Crystal record: Sn2PF (Pmn21)

The starting structure is that of SnS (Pnma), with S replaced by equal parts of P and F in one ordered arrangement.

How was it computed?
The geometry is from rev-vdW-DF2 (VASP, 520 eV cutoff) under symmetry constraints. Single-point runs followed with the hybrid HSE06@PBE (GPAW) and r2SCAN (GPAW).

Computing times, on virtual CPUs of a shared server
Method | k-points | One run
rev-vdW-DF2 (VASP) | 6×3×5 | not given
r2SCAN (GPAW) | 6×3×5 | 4 min on 6 CPUs
HSE06@PBE (GPAW) | 4×2×3 | 3.3 min on 2 CPUs
One run is the wall time to compute the 8-atom cell from scratch, at fixed geometry with those k-points, plus any analysis of its bands, orbitals and charges, which differs between methods.

A machine-learned potential finds that this structure, once disturbed, distorts and gains at least 13 meV per atom. The formation energy's elemental references include orthorhombic P. In rev-vdW-DF2, the conduction edge lies off the points of symmetry and was only roughly located, which at times puts the electron mass 10% or more off. In rev-vdW-DF2, the valence edge lies off the points of symmetry and was only roughly located, which at times puts the hole mass 10% or more off.

Where are the atoms?
The crystal is orthorhombic (Pmn21). Its primitive cell in extended XYZ format, in Å:
8
Lattice="3.8967 0 0 0 9.9338 0 0 0 4.9679" pbc="T T T"
F 1.948 1.041 0.31
F 0 8.893 2.794
P 0 3.855 4.933
P 1.948 6.078 2.449
Sn 0 1.627 1.437
Sn 1.948 3.59 3.256
Sn 1.948 8.307 3.921
Sn 0 6.344 0.772

What does the calculation predict?
Property | Method and value
Band gap (eV) | rev-vdW-DF2 gives 0.49, HSE06@PBE gives 0.82, r2SCAN gives 0.68
Formation energy (eV/atom) | rev-vdW-DF2 gives −0.842
Volume per atom (Å³) | rev-vdW-DF2 gives 24.04
Harmonic-mean electron mass (m_e) | rev-vdW-DF2 gives 0.210
Harmonic-mean hole mass (m_e) | rev-vdW-DF2 gives 0.50

In rev-vdW-DF2 the gap is indirect; the valence edge is mainly P p and Sn p; the conduction edge is mainly Sn p.